Relaxed structures from a DFT study of Sn on B's site in BN (P63/mmc)

They can include metastable forms and reference structures, such as a clean host or a free molecule. Learned potentials proposed many of the starting structures, and made any amorphous part.

A periodic cell (B99N100Sn, atomic moments summing to 0.7 μB), relaxed in r2SCAN+rVV10:
200
Lattice="12.5026 0 0 6.2513 10.8276 0 0 0 13.0573" pbc="T T T"
N 11.119 0.664 1.077
B 17.451 10.073 1.22
B 9.94 1.432 1.292
N 8.701 0.721 1.403
N 8.784 9.35 1.424
N 6.244 9.385 1.375
N 16.22 9.352 1.357
B 7.546 10.066 1.435
B 14.983 10.101 1.425
B 7.48 1.45 1.54
N 9.997 2.887 1.506
N 11.236 5.098 1.49
B 9.99 5.791 1.526
B 12.501 5.794 1.543
N 4.996 7.219 1.532
N 7.498 7.22 1.543
N 10.004 7.222 1.539
B 6.246 7.944 1.486
B 8.759 7.925 1.495
B 16.241 7.927 1.489
N 13.745 9.385 1.546
B 10.016 10.102 1.514
N 1.388 0.631 1.623
N 3.789 0.721 1.551
N 6.249 0.724 1.599
B 2.544 1.432 1.643
B 5.014 1.45 1.604
N 4.999 2.894 1.647
N 7.494 2.894 1.581
B 6.246 3.616 1.626
B 8.748 3.611 1.558
B 11.234 3.671 1.617
N 3.75 5.058 1.635
N 6.247 5.058 1.631
N 8.745 5.058 1.582
N 13.762 5.088 1.57
B 4.998 5.778 1.606
B 7.496 5.778 1.593
B 15.007 5.787 1.582
N 12.502 7.231 1.563
N 14.997 7.221 1.558
B 11.252 7.945 1.552
B 13.75 7.945 1.556
N 11.259 9.384 1.567
B 12.501 10.109 1.575
N 2.496 2.89 1.75
B 3.744 3.613 1.679
B 13.754 3.66 1.749
N 12.477 3.089 1.935
Sn 12.29 1.241 2.61
B 6.253 0.721 4.885
N 5.001 1.443 4.908
N 7.505 1.443 4.91
B 5.002 2.888 4.913
B 7.503 2.887 4.91
N 6.253 3.609 4.887
N 8.755 3.608 4.944
B 3.752 5.054 4.916
B 6.253 5.053 4.882
B 8.753 5.053 4.903
N 5.002 5.776 4.888
N 7.503 5.775 4.878
N 10.004 5.773 4.901
N 12.503 5.774 4.938
N 15.003 5.774 4.914
B 5.002 7.219 4.911
B 7.503 7.219 4.9
B 10.003 7.219 4.875
B 12.503 7.218 4.879
B 15.003 7.219 4.889
N 6.252 7.943 4.942
N 8.752 7.943 4.895
N 11.253 7.94 4.863
N 13.754 7.94 4.87
N 16.255 7.942 4.912
B 11.253 9.384 4.873
B 13.753 9.384 4.879
N 10.001 10.107 4.926
N 12.503 10.106 4.867
N 15.005 10.106 4.936
B 3.754 0.721 4.968
B 8.751 0.721 4.979
N 3.751 3.609 4.954
B 11.254 5.055 4.974
B 13.754 5.056 4.981
B 8.754 9.384 4.963
B 16.252 9.382 4.985
N 2.503 1.444 5.092
N 10.002 1.443 5.107
B 2.505 2.891 5.059
B 10 2.891 5.062
N 11.254 3.611 5.105
N 13.756 3.613 5.108
B 6.252 9.379 5.063
N 7.503 10.107 5.091
N 17.503 10.103 5.12
B 1.268 0.717 5.216
B 11.244 0.716 5.216
B 12.507 2.908 5.223
N 12.511 1.45 5.336
N 11.255 9.384 8.149
N 13.756 9.383 8.145
B 12.505 10.104 8.149
N 1.254 0.721 8.242
N 3.754 0.722 8.191
N 6.254 0.721 8.154
N 8.754 0.721 8.18
N 11.254 0.721 8.232
B 2.504 1.443 8.226
B 5.005 1.443 8.173
B 7.504 1.443 8.166
B 10.003 1.443 8.214
N 2.503 2.887 8.221
N 5.003 2.887 8.17
N 7.505 2.887 8.162
N 10.004 2.887 8.208
N 12.505 2.889 8.249
B 3.753 3.609 8.188
B 6.254 3.608 8.16
B 8.754 3.609 8.178
B 11.254 3.611 8.224
B 13.756 3.61 8.23
N 3.753 5.052 8.169
N 6.254 5.052 8.151
N 8.754 5.053 8.161
N 11.254 5.054 8.193
N 13.755 5.054 8.198
B 5.004 5.773 8.157
B 7.504 5.774 8.154
B 10.004 5.776 8.169
B 12.504 5.776 8.184
B 15.005 5.774 8.175
N 5.004 7.217 8.156
N 7.504 7.218 8.155
N 10.004 7.219 8.152
N 12.505 7.219 8.153
N 15.006 7.217 8.153
B 6.253 7.939 8.171
B 8.754 7.94 8.163
B 11.255 7.94 8.152
B 13.755 7.94 8.15
B 16.256 7.939 8.162
N 6.254 9.383 8.199
N 8.755 9.384 8.182
N 16.256 9.382 8.176
B 7.505 10.105 8.215
B 10.005 10.106 8.177
B 15.006 10.104 8.169
B 17.505 10.104 8.209
B 12.505 1.444 8.252
B 8.753 0.723 11.343
N 10.002 1.445 11.338
N 16.255 7.939 11.345
B 6.253 9.384 11.347
B 16.255 9.383 11.33
N 15.004 10.106 11.334
N 17.505 10.104 11.324
B 1.249 0.724 11.391
B 3.751 0.723 11.411
B 6.252 0.723 11.386
B 11.256 0.724 11.359
N 2.502 1.444 11.419
N 5.002 1.444 11.41
N 7.502 1.444 11.367
N 12.505 1.444 11.357
B 2.501 2.887 11.432
B 5.002 2.887 11.42
B 7.502 2.888 11.388
B 10.004 2.888 11.375
B 12.504 2.884 11.403
N 3.752 3.609 11.431
N 6.252 3.609 11.409
N 8.752 3.609 11.386
N 11.254 3.609 11.399
N 13.754 3.609 11.429
B 3.752 5.052 11.413
B 6.252 5.053 11.4
B 8.753 5.053 11.393
B 11.254 5.052 11.405
B 13.754 5.052 11.419
N 5.002 5.774 11.394
N 7.503 5.774 11.39
N 10.003 5.774 11.392
N 12.504 5.774 11.404
N 15.004 5.774 11.404
B 5.003 7.217 11.363
B 7.503 7.218 11.373
B 10.003 7.218 11.386
B 12.504 7.218 11.391
B 15.005 7.217 11.376
N 6.253 7.939 11.351
N 8.753 7.94 11.373
N 11.253 7.94 11.386
N 13.754 7.94 11.374
B 8.752 9.384 11.381
B 11.254 9.384 11.386
B 13.754 9.384 11.362
N 7.503 10.106 11.369
N 10.004 10.106 11.389
N 12.504 10.106 11.378

A periodic cell (B47N48Sn, charge -1), relaxed in r2SCAN+rVV10:
96
Lattice="3.7508 -6.4965 6.5286 -7.5016 0 6.5286 -5.001 -8.662 0" pbc="T T T"
N -3.601 -8.023 1.155
B -3.759 -5.01 1.35
B -1.293 -0.735 1.299
N -2.499 -5.778 1.442
N 0.005 -1.442 1.397
N -3.745 -3.577 1.49
B -2.502 -2.885 1.519
B -1.259 -5.058 1.586
N -1.248 -3.609 1.574
B 0.001 -2.875 1.558
Sn -4.997 -7.247 2.47
N 1.245 -5.05 4.834
B -3.752 -12.267 4.866
N -5.005 -11.543 4.917
N -2.505 -11.542 4.853
B -2.507 -10.101 4.946
N -8.748 -9.383 4.925
N -1.254 -9.382 4.914
B -8.745 -7.938 4.944
N -0.006 -7.218 4.884
B -0.002 -5.772 4.881
N -1.256 -5.053 4.932
B -1.252 -3.607 4.93
N -4.999 -2.892 4.936
N -2.502 -2.887 4.95
B -4.999 -1.444 4.885
B -7.499 -10.101 4.986
B -5.003 -10.103 5.048
B -1.257 -7.939 4.964
B -7.498 -5.776 5.042
B -6.248 -3.616 4.966
B -3.752 -3.614 4.994
N -6.251 -9.379 5.116
N -3.755 -9.378 5.094
N -7.494 -7.219 5.091
N -2.506 -7.219 5.116
B -2.502 -5.775 5.066
N -6.246 -5.058 5.112
N -3.754 -5.056 5.13
B -6.244 -7.935 5.252
B -3.76 -7.936 5.255
B -5.001 -5.784 5.271
N -5.002 -7.219 5.515
N -2.637 -14.504 7.676
N -1.258 -12.118 7.734
B -11.195 -9.413 7.845
B -3.799 -13.739 7.856
B -2.503 -11.495 7.898
B -9.948 -7.251 7.876
N -3.756 -12.268 7.976
N -9.963 -10.148 8.028
N 1.226 -7.959 7.986
N -0.052 -5.777 8.014
B -4.992 -11.555 8.143
N -2.523 -10.06 8.076
B -8.731 -9.397 8.11
B -1.255 -9.37 8.093
N -8.697 -7.952 8.068
B -0.015 -7.22 8.057
N -6.251 -12.273 8.19
B -7.495 -11.556 8.228
N -7.487 -10.115 8.228
N -4.998 -10.107 8.241
B -3.759 -9.365 8.227
N -1.261 -7.932 8.178
B -7.48 -7.221 8.22
N -7.503 -5.775 8.222
B -1.273 -5.055 8.162
N -6.252 -3.607 8.189
N -3.742 -3.622 8.246
B -4.988 -2.906 8.166
B -6.243 -9.388 8.275
N -6.239 -7.943 8.327
N -3.755 -7.929 8.331
B -5.001 -7.211 8.336
B -2.506 -7.216 8.264
N -5.011 -5.768 8.332
N -2.515 -5.775 8.264
B -3.758 -5.058 8.296
B -6.26 -5.047 8.264
N -8.75 -13.714 11.338
B -7.501 -14.434 11.385
N -6.241 -13.715 11.377
B -8.753 -12.273 11.383
B -6.248 -12.272 11.388
N -4.994 -11.553 11.433
N -7.498 -11.548 11.36
B -7.503 -10.107 11.388
B -4.998 -10.109 11.404
N -6.25 -9.386 11.379
N -3.746 -9.391 11.405
B -6.251 -7.94 11.38
B -3.748 -7.942 11.372
N -5 -7.222 11.359
N -2.497 -7.222 11.364
B -4.996 -5.771 11.383

A periodic cell (B47N48Sn, charge +1), relaxed in HSE06:
96
Lattice="3.7508 -6.4965 6.5286 -7.5016 0 6.5286 -5.001 -8.662 0" pbc="T T T"
B -2.5 -2.888 1.432
N -1.251 -3.61 1.537
B -1.247 -5.052 1.594
B -3.73 -4.978 1.645
B 0.001 -2.892 1.588
B -1.303 -0.778 1.629
B -3.693 -9.454 1.651
B -2.412 -7.234 1.658
N -2.5 -5.774 1.669
N 0 -1.447 1.659
N -3.544 -8.061 1.842
N -6.472 -8.062 1.884
N -5.008 -5.52 1.909
Sn -4.995 -7.227 2.766
N 0.002 -7.219 4.85
B -3.748 -12.274 4.892
N -2.498 -11.551 4.89
N -5.002 -11.549 4.923
B -7.514 -10.11 4.941
B -2.487 -10.116 4.924
N -8.754 -9.383 4.904
N -1.248 -9.385 4.877
B -8.767 -7.943 4.937
B -1.235 -7.946 4.901
N -5 -7.218 4.941
B 0.003 -5.775 4.871
N -1.251 -5.051 4.904
N 1.249 -5.052 4.863
B -6.256 -3.594 4.93
B -3.753 -3.596 4.938
B -1.252 -3.608 4.913
N -5.002 -2.885 4.901
N -2.502 -2.886 4.913
B -5.007 -1.44 4.879
B -5.001 -10.118 4.988
N -6.254 -9.387 5.011
N -3.747 -9.388 5
N -7.506 -7.218 5.012
N -2.494 -7.218 4.985
B -7.513 -5.767 4.99
B -2.49 -5.768 4.973
N -6.254 -5.047 5.014
N -3.749 -5.048 5.007
B -6.3 -7.967 5.073
B -3.7 -7.969 5.062
B -5.002 -5.718 5.071
N 0.005 -10.072 7.95
N 1.223 -7.963 7.938
N -9.963 -10.155 8.04
N -2.53 -10.053 8.013
B -1.259 -9.363 7.985
N -8.691 -7.951 8.045
N -1.268 -7.93 7.995
B -0.022 -7.22 7.977
N -0.061 -5.776 8.003
N -6.256 -12.272 8.118
B -7.498 -11.555 8.114
B -5.009 -11.546 8.149
N -7.487 -10.114 8.101
N -5.003 -10.102 8.116
B -8.727 -9.4 8.065
B -6.246 -9.386 8.111
B -3.772 -9.355 8.065
N -6.234 -7.941 8.092
N -3.762 -7.921 8.066
B -7.469 -7.216 8.088
B -5.002 -7.207 8.116
B -2.51 -7.21 8.058
N -7.498 -5.775 8.12
N -5.01 -5.77 8.114
N -2.522 -5.775 8.086
B -3.759 -5.057 8.117
B -6.257 -5.049 8.126
B -1.286 -5.049 8.065
N -6.25 -3.613 8.118
N -3.741 -3.625 8.109
B -4.984 -2.918 8.086
B -3.843 -13.726 8.195
N -3.76 -12.267 8.228
B -2.537 -11.464 8.208
B -7.507 -14.436 11.393
N -8.753 -13.715 11.385
N -6.253 -13.716 11.42
B -8.749 -12.275 11.395
B -6.254 -12.273 11.414
N -7.5 -11.551 11.387
N -5 -11.549 11.44
B -7.496 -10.109 11.381
B -5.001 -10.103 11.399
N -6.249 -9.385 11.361
N -3.75 -9.381 11.402
B -6.247 -7.941 11.363
B -3.753 -7.936 11.377
N -5.001 -7.216 11.359
N -2.501 -7.217 11.383
B -5.001 -5.774 11.378

A periodic cell (B47N48Sn, net moment 1 μB), relaxed in HSE06:
96
Lattice="3.7508 -6.4965 6.5286 -7.5016 0 6.5286 -5.001 -8.662 0" pbc="T T T"
B -1.302 -0.752 1.255
N -0.004 -1.441 1.414
N -3.75 -3.58 1.548
B -2.507 -2.889 1.494
B -0.003 -2.881 1.531
N -3.598 -8.034 1.601
B -2.444 -7.234 1.629
N -1.252 -3.607 1.565
N -2.502 -5.774 1.71
B -1.255 -5.051 1.65
B -3.749 -5.005 1.71
N -5.022 -5.577 1.879
Sn -5.185 -7.41 2.577
N -0.001 -7.216 4.843
B 0.001 -5.772 4.85
N 1.249 -5.048 4.821
B -3.749 -12.269 4.868
N -5 -11.544 4.915
N -2.5 -11.545 4.878
B -2.497 -10.106 4.936
N -8.749 -9.381 4.919
N -1.25 -9.381 4.897
B -1.246 -7.94 4.916
N -1.251 -5.049 4.901
B -6.25 -3.606 4.94
B -1.249 -3.606 4.912
N -4.999 -2.886 4.915
N -2.499 -2.883 4.927
B -5.001 -1.441 4.884
B -7.503 -10.104 4.966
B -5 -10.107 5.019
N -3.749 -9.379 5.039
B -8.753 -7.939 4.952
N -2.497 -7.215 5.027
B -7.503 -5.77 5.022
B -2.495 -5.769 4.999
B -3.75 -3.603 4.958
N -6.25 -9.382 5.067
N -7.499 -7.217 5.055
N -6.248 -5.051 5.055
N -3.747 -5.048 5.054
B -6.259 -7.943 5.159
B -3.731 -7.943 5.159
B -4.996 -5.752 5.171
N -4.99 -7.208 5.279
N -2.646 -14.499 7.644
B -3.818 -13.727 7.858
N 1.219 -7.964 7.904
N -9.961 -10.149 8.014
B -11.197 -9.43 7.992
B -0.021 -7.217 7.977
N -0.057 -5.773 7.965
N -6.254 -12.269 8.14
N -3.757 -12.273 8.069
B -5.001 -11.549 8.131
N -2.526 -10.053 8.072
B -8.728 -9.393 8.1
B -3.767 -9.356 8.141
B -1.258 -9.363 8.084
N -8.7 -7.947 8.112
N -1.264 -7.927 8.089
B -1.28 -5.049 8.105
N -6.253 -3.605 8.133
B -4.986 -2.91 8.103
B -7.497 -11.552 8.162
B -2.523 -11.482 8.157
N -7.487 -10.111 8.164
N -5.002 -10.103 8.175
B -6.244 -9.383 8.192
N -6.237 -7.938 8.208
N -3.76 -7.92 8.188
B -7.476 -7.215 8.179
B -5.002 -7.204 8.217
B -2.509 -7.209 8.158
N -7.5 -5.77 8.192
N -5.01 -5.765 8.216
N -2.518 -5.772 8.178
B -3.758 -5.054 8.201
B -6.259 -5.043 8.191
N -3.742 -3.62 8.168
N -8.749 -13.712 11.347
N -4.999 -7.219 11.335
B -7.503 -14.434 11.384
N -6.247 -13.714 11.419
B -8.75 -12.273 11.386
B -6.25 -12.271 11.422
N -7.499 -11.549 11.397
B -7.5 -10.106 11.394
B -4.999 -10.106 11.402
N -6.249 -9.384 11.368
N -3.747 -9.385 11.394
B -6.25 -7.94 11.352
B -3.749 -7.939 11.362
N -2.498 -7.217 11.374
B -4.998 -5.771 11.359
N -4.997 -11.55 11.45

A periodic cell (B47N48Sn, charge -1), relaxed in HSE06:
96
Lattice="3.7508 -6.4965 6.5286 -7.5016 0 6.5286 -5.001 -8.662 0" pbc="T T T"
Sn -4.976 -7.207 0.785
B -1.261 -5.059 1.699
N -1.249 -3.611 1.686
B -2.504 -2.887 1.731
B 0 -2.877 1.676
N -2.5 -5.779 1.843
N -3.745 -3.58 1.787
N -2.524 -1.466 1.757
N 0.004 -1.443 1.804
B -3.695 -9.413 1.895
B -2.448 -7.254 1.921
B -3.763 -5.009 1.937
B -1.293 -0.735 1.891
N -6.389 -8.01 2.03
N -3.604 -8.028 2.077
N -5.012 -5.622 2.085
N -2.495 -11.557 4.722
N 1.259 -5.055 4.706
B -3.747 -12.274 4.768
B 0.009 -5.774 4.835
B -5.007 -1.438 4.837
N -4.995 -11.554 4.886
B -7.502 -10.104 4.926
B -4.998 -10.107 4.924
B -2.499 -10.114 4.852
N -8.756 -9.382 4.879
N -6.251 -9.387 4.949
N -3.746 -9.392 4.932
N -1.248 -9.388 4.866
B -8.76 -7.937 4.851
B -6.25 -7.938 4.926
B -3.753 -7.942 4.925
B -1.248 -7.942 4.902
N -7.51 -7.218 4.929
N -2.495 -7.22 4.946
N 0.005 -7.218 4.858
B -7.505 -5.776 4.918
B -5.002 -5.78 4.929
B -2.497 -5.777 4.94
N -6.256 -5.051 4.947
N -1.242 -5.054 4.912
B -6.254 -3.609 4.907
B -3.752 -3.61 4.935
B -1.246 -3.611 4.913
N -5.004 -2.882 4.905
N -2.499 -2.887 4.936
N -5.001 -7.221 4.968
N -3.747 -5.052 4.953
B -4.999 -7.209 8.045
N -5.011 -5.77 8.016
N -2.513 -5.777 8.018
B -3.757 -5.058 8.015
N -3.742 -3.62 8.021
N -6.251 -12.273 8.096
B -7.495 -11.554 8.065
N -7.488 -10.113 8.104
N -5 -10.104 8.136
B -6.243 -9.386 8.102
N -6.235 -7.941 8.087
N -3.757 -7.927 8.074
N -1.261 -7.936 8.147
B -2.505 -7.216 8.074
N -7.502 -5.776 8.14
B -1.272 -5.055 8.108
B -6.26 -5.049 8.076
N -6.251 -3.609 8.114
B -4.986 -2.906 8.114
B -4.992 -11.554 8.177
N -9.966 -10.148 8.246
B -8.732 -9.395 8.207
B -3.761 -9.363 8.16
B -7.477 -7.221 8.158
B -0.013 -7.221 8.22
N -0.051 -5.778 8.239
N -3.757 -12.268 8.326
N -2.525 -10.06 8.29
B -1.256 -9.372 8.25
N -8.696 -7.951 8.278
B -3.799 -13.741 8.403
B -2.503 -11.495 8.44
N -3.752 -5.052 10.828
B -7.513 -14.43 11.093
B -8.753 -12.284 11.096
B -4.992 -5.769 11.079
N -6.261 -13.715 11.247
N -7.507 -11.554 11.231
N -4.999 -7.212 11.219
N -2.503 -7.211 11.231
B -6.255 -12.272 11.29
B -7.504 -10.111 11.345
B -6.247 -7.937 11.338
B -3.752 -7.937 11.276
N -5.008 -11.549 11.4
B -5.003 -10.105 11.392
N -6.253 -9.383 11.374
N -3.753 -9.379 11.388

A periodic cell (B47N48Sn, charge +1), relaxed in DD-RSH-CAM:
96
Lattice="3.7508 -6.4965 6.5286 -7.5016 0 6.5286 -5.001 -8.662 0" pbc="T T T"
B -2.499 -2.888 1.463
B -3.688 -9.459 1.64
B -2.406 -7.236 1.642
B -1.247 -5.051 1.594
B -3.728 -4.975 1.634
N -1.248 -3.61 1.551
B 0.002 -2.892 1.593
B -1.305 -0.78 1.628
N -2.497 -5.775 1.655
N 0.001 -1.448 1.653
N -6.468 -8.058 1.839
N -3.54 -8.063 1.793
N -5.008 -5.525 1.848
Sn -4.998 -7.228 2.705
B -3.748 -12.274 4.901
N -2.498 -11.552 4.9
N -5.001 -11.548 4.924
B -7.515 -10.111 4.942
B -2.485 -10.118 4.927
N -8.754 -9.383 4.912
N -1.246 -9.386 4.889
B -8.769 -7.944 4.938
B -1.233 -7.947 4.911
N -5.001 -7.218 4.877
N 0.003 -7.218 4.871
B 0.003 -5.775 4.889
N -1.252 -5.052 4.91
N 1.249 -5.052 4.881
B -6.256 -3.591 4.931
B -3.752 -3.594 4.94
B -1.251 -3.609 4.92
N -5.002 -2.884 4.909
N -2.502 -2.886 4.919
B -5.008 -1.439 4.896
B -5.001 -10.117 4.975
N -6.255 -9.387 4.988
N -3.746 -9.389 4.977
B -6.301 -7.967 5.029
B -3.701 -7.969 5.022
N -7.508 -7.219 4.987
N -2.494 -7.219 4.967
B -7.512 -5.768 4.973
B -2.491 -5.769 4.964
B -5.003 -5.718 5.026
N -6.253 -5.046 4.986
N -3.75 -5.047 4.983
N 0.006 -10.065 7.98
N -2.533 -10.048 8.029
B -1.262 -9.36 8.007
N 1.218 -7.966 7.977
N -1.27 -7.929 8.021
B -0.025 -7.22 8.004
N -0.066 -5.776 8.028
N -6.258 -12.271 8.118
B -7.499 -11.556 8.113
B -5.011 -11.545 8.144
N -9.958 -10.159 8.057
N -7.485 -10.116 8.104
N -5.005 -10.101 8.113
B -8.722 -9.402 8.074
B -6.246 -9.386 8.108
B -3.775 -9.353 8.067
N -8.685 -7.953 8.057
N -6.233 -7.941 8.091
N -3.764 -7.92 8.068
B -7.466 -7.216 8.089
B -5.002 -7.206 8.109
B -2.513 -7.209 8.063
N -7.498 -5.774 8.118
N -5.011 -5.77 8.106
N -2.524 -5.775 8.088
B -3.76 -5.058 8.111
B -6.257 -5.05 8.12
B -1.289 -5.048 8.073
N -6.25 -3.615 8.119
N -3.742 -3.626 8.109
B -4.984 -2.921 8.092
B -3.846 -13.726 8.185
N -3.762 -12.265 8.21
B -2.54 -11.462 8.189
B -7.507 -14.436 11.409
N -8.753 -13.715 11.403
N -6.254 -13.715 11.43
B -8.749 -12.276 11.408
B -6.254 -12.272 11.424
N -7.5 -11.551 11.407
N -4.999 -11.55 11.441
B -7.495 -10.11 11.402
B -5.001 -10.104 11.415
N -6.248 -9.384 11.387
N -3.751 -9.381 11.415
B -6.247 -7.941 11.39
B -3.753 -7.936 11.399
N -5.001 -7.216 11.387
N -2.502 -7.217 11.406
B -5.001 -5.774 11.396

A periodic cell (B47N48Sn, net moment 1 μB), relaxed in DD-RSH-CAM:
96
Lattice="3.7508 -6.4965 6.5286 -7.5016 0 6.5286 -5.001 -8.662 0" pbc="T T T"
B -1.306 -0.757 1.309
N -0.001 -1.442 1.442
N -3.582 -8.038 1.54
N -3.748 -3.573 1.54
B -2.506 -2.886 1.508
B -0.003 -2.882 1.544
B -2.431 -7.236 1.584
B -1.254 -5.051 1.631
B -3.746 -4.998 1.644
N -1.252 -3.607 1.568
N -2.501 -5.774 1.658
N -5.019 -5.576 1.759
Sn -5.129 -7.365 2.545
N 1.248 -5.048 4.85
B -3.749 -12.269 4.886
N -5.001 -11.544 4.923
N -2.499 -11.546 4.89
B -2.496 -10.107 4.941
N -8.75 -9.382 4.927
N -1.249 -9.382 4.906
B -1.246 -7.941 4.925
N 0 -7.217 4.865
B 0.001 -5.772 4.872
N -1.252 -5.049 4.912
B -6.251 -3.605 4.942
B -1.25 -3.606 4.921
N -5 -2.886 4.923
N -2.501 -2.883 4.933
B -5.002 -1.441 4.899
B -7.504 -10.104 4.965
B -5 -10.106 5.011
N -3.749 -9.38 5.031
B -8.754 -7.94 4.952
N -7.499 -7.217 5.039
N -2.498 -7.217 5.019
B -7.503 -5.771 5.008
B -2.497 -5.77 4.996
N -6.249 -5.051 5.038
N -3.749 -5.049 5.038
B -3.751 -3.603 4.958
N -6.251 -9.381 5.051
B -6.26 -7.943 5.138
B -3.735 -7.944 5.136
B -4.998 -5.755 5.144
N -4.994 -7.21 5.251
N -2.665 -14.509 7.711
B -3.831 -13.728 7.896
N 1.216 -7.964 7.946
N -9.958 -10.156 8.034
B -11.19 -9.437 7.991
B -0.025 -7.218 8.005
N -0.066 -5.775 7.994
N -6.257 -12.271 8.14
N -3.762 -12.268 8.066
B -5.006 -11.547 8.128
B -2.526 -11.475 8.117
N -2.532 -10.047 8.072
B -8.727 -9.395 8.102
B -3.77 -9.351 8.136
B -1.26 -9.364 8.083
N -8.69 -7.948 8.104
N -1.266 -7.93 8.097
B -1.287 -5.05 8.11
N -6.252 -3.606 8.135
B -4.984 -2.915 8.111
B -7.497 -11.552 8.159
N -7.487 -10.112 8.16
N -5.002 -10.101 8.166
B -6.245 -9.384 8.182
N -6.234 -7.94 8.195
N -3.761 -7.917 8.178
B -7.47 -7.215 8.166
B -5.002 -7.202 8.2
B -2.51 -7.21 8.153
N -7.501 -5.771 8.177
N -5.012 -5.764 8.201
N -2.523 -5.774 8.171
B -3.761 -5.055 8.19
B -6.26 -5.044 8.18
N -3.741 -3.623 8.165
B -7.503 -14.434 11.401
N -8.749 -13.713 11.37
N -6.248 -13.714 11.426
B -8.75 -12.273 11.4
B -6.25 -12.272 11.427
N -7.499 -11.549 11.407
B -7.499 -10.107 11.407
B -4.999 -10.106 11.413
N -6.249 -9.384 11.387
N -3.748 -9.385 11.409
B -6.249 -7.94 11.376
B -3.749 -7.939 11.385
N -5 -7.218 11.366
N -2.498 -7.218 11.396
B -4.998 -5.771 11.387
N -4.997 -11.55 11.45

A periodic cell (B47N48Sn, charge -1), relaxed in DD-RSH-CAM:
96
Lattice="3.7508 -6.4965 6.5286 -7.5016 0 6.5286 -5.001 -8.662 0" pbc="T T T"
Sn -4.978 -7.21 0.808
B -1.259 -5.059 1.705
N -1.249 -3.611 1.694
B -2.503 -2.886 1.736
B 0 -2.878 1.686
N -2.499 -5.779 1.835
N -3.747 -3.572 1.782
N -2.53 -1.467 1.757
N 0.005 -1.444 1.802
B -3.689 -9.42 1.887
B -2.438 -7.255 1.909
B -3.757 -5 1.927
B -1.297 -0.743 1.886
N -6.402 -8.02 2.016
N -3.589 -8.036 2.055
N -5.009 -5.604 2.064
N -2.495 -11.556 4.726
N 1.258 -5.055 4.714
B -3.747 -12.274 4.767
B -2.499 -10.113 4.841
B -8.758 -7.938 4.843
B 0.008 -5.775 4.831
B -5.005 -1.439 4.834
N -4.995 -11.554 4.881
B -7.501 -10.104 4.917
B -4.998 -10.108 4.912
N -8.755 -9.382 4.874
N -6.25 -9.387 4.937
N -3.747 -9.391 4.919
N -1.249 -9.387 4.856
B -6.25 -7.938 4.913
B -3.754 -7.941 4.911
B -1.25 -7.941 4.889
N -7.509 -7.217 4.916
N -2.497 -7.219 4.934
N 0.004 -7.218 4.851
B -7.505 -5.775 4.904
B -5.002 -5.779 4.918
B -2.498 -5.775 4.931
N -6.256 -5.05 4.935
N -3.748 -5.051 4.946
N -1.242 -5.054 4.906
B -6.254 -3.609 4.897
B -3.751 -3.609 4.929
B -1.246 -3.611 4.907
N -5.004 -2.883 4.9
N -2.498 -2.887 4.929
N -5.002 -7.22 4.957
N -5.012 -5.771 8.037
N -2.517 -5.775 8.041
B -3.759 -5.057 8.042
N -3.741 -3.62 8.043
N -6.249 -12.273 8.11
B -7.493 -11.557 8.08
N -7.483 -10.116 8.113
N -4.999 -10.106 8.142
B -6.24 -9.387 8.11
N -6.236 -7.943 8.097
N -3.761 -7.925 8.087
B -5.002 -7.209 8.06
B -2.511 -7.212 8.09
B -1.275 -5.054 8.122
B -6.26 -5.049 8.092
N -6.251 -3.611 8.129
B -4.986 -2.909 8.128
B -4.991 -11.555 8.183
N -9.96 -10.151 8.244
B -8.726 -9.399 8.209
B -3.763 -9.361 8.165
N -1.267 -7.931 8.158
B -7.475 -7.22 8.163
B -0.019 -7.221 8.228
N -7.501 -5.775 8.15
N -0.055 -5.779 8.241
N -3.755 -12.269 8.321
N -2.526 -10.055 8.283
B -1.259 -9.366 8.254
N -8.691 -7.955 8.271
B -3.806 -13.742 8.398
B -2.505 -11.488 8.43
N -3.751 -5.053 10.852
B -7.512 -14.431 11.109
B -8.753 -12.284 11.109
B -4.991 -5.77 11.096
N -7.506 -11.553 11.235
N -4.999 -7.214 11.226
N -2.503 -7.213 11.239
N -6.259 -13.715 11.251
B -6.255 -12.272 11.285
B -7.504 -10.11 11.336
B -6.249 -7.937 11.332
B -3.751 -7.938 11.275
N -5.007 -11.549 11.39
B -5.003 -10.105 11.381
N -6.253 -9.383 11.365
N -3.754 -9.38 11.381
